KGdSSe (R3m)

This crystal was built from KLaSSe (R3m) by replacing La by Gd.

Structure relaxed by PBEsol in the program VASP. Also run on that structure: the hybrid HSE06 (VASP) and PBEsol+U+SOC (VASP; U = 6 eV on Gd f).

Computing times, on virtual CPUs of a shared Intel Xeon server
Method | k-points | One run
PBEsol (VASP) | 8×8×8 | 3.3 min on 4 CPUs
PBEsol+U+SOC (VASP) | 8×8×8 | 23 min on 8 CPUs
r2SCAN (VASP) | 8×8×8 | 2.7 min on 8 CPUs
LC-ωPBE (VASP) | 4×4×4 | 8.2 min on 16 CPUs
HSE06 (VASP) | 4×4×4 | 7.1 min on 16 CPUs
One run is the wall time to compute the 4-atom cell from scratch, at fixed geometry with those k-points, plus any analysis of its bands, orbitals and charges, which differs between methods.

The formation energy's elemental references include the S8 molecule. PBEsol: Without U the 4f levels lie too near the Fermi level. HSE06: An open 4f shell can settle in one of several states. PBEsol+U+SOC: An open 4f shell can settle in one of several states; the spins' axis needn't be the easy one; the orbital moments and any gap depend on which of an open shell's states the run finds, which needn't be the lowest. Bulk KGdSSe was computed with parallel spins. At its relaxed geometry under PBEsol, one antiparallel start ends within 15 meV per magnetic atom, so the true order is left open.

Trigonal, R3m (No. 160, hexagonal axes), with a = 4.114 Å, c = 22.206 Å
S 3a (0, 0, 0.2362)
K 3a (0, 0, 0.9995)
Se 3a (0, 0, 0.7657)
Gd 3a (0, 0, 0.5051)

At 0 K, PBEsol finds no imaginary vibration at the zone centre.

Property | PBEsol | HSE06 | PBEsol+U+SOC
Band gap (eV) | 1.49 | 2.61 | 1.55
Formation energy (eV/atom) | −1.835 | n/a | n/a
Spin moment per atom (μB) | 1.75 | 1.75 | 1.74
Volume per atom (Å³) | 27.12 | n/a | n/a
Harmonic-mean electron mass (m_e) | n/a | n/a | 0.504

In PBEsol the valence edge is mainly Se p and S p; the conduction edge is mainly Gd f. LC-ωPBE typically makes a semiconductor's gap 4.5 eV too wide. The hybrid LC-ωPBE in the program VASP disagrees on the band gap, giving 7.40 eV.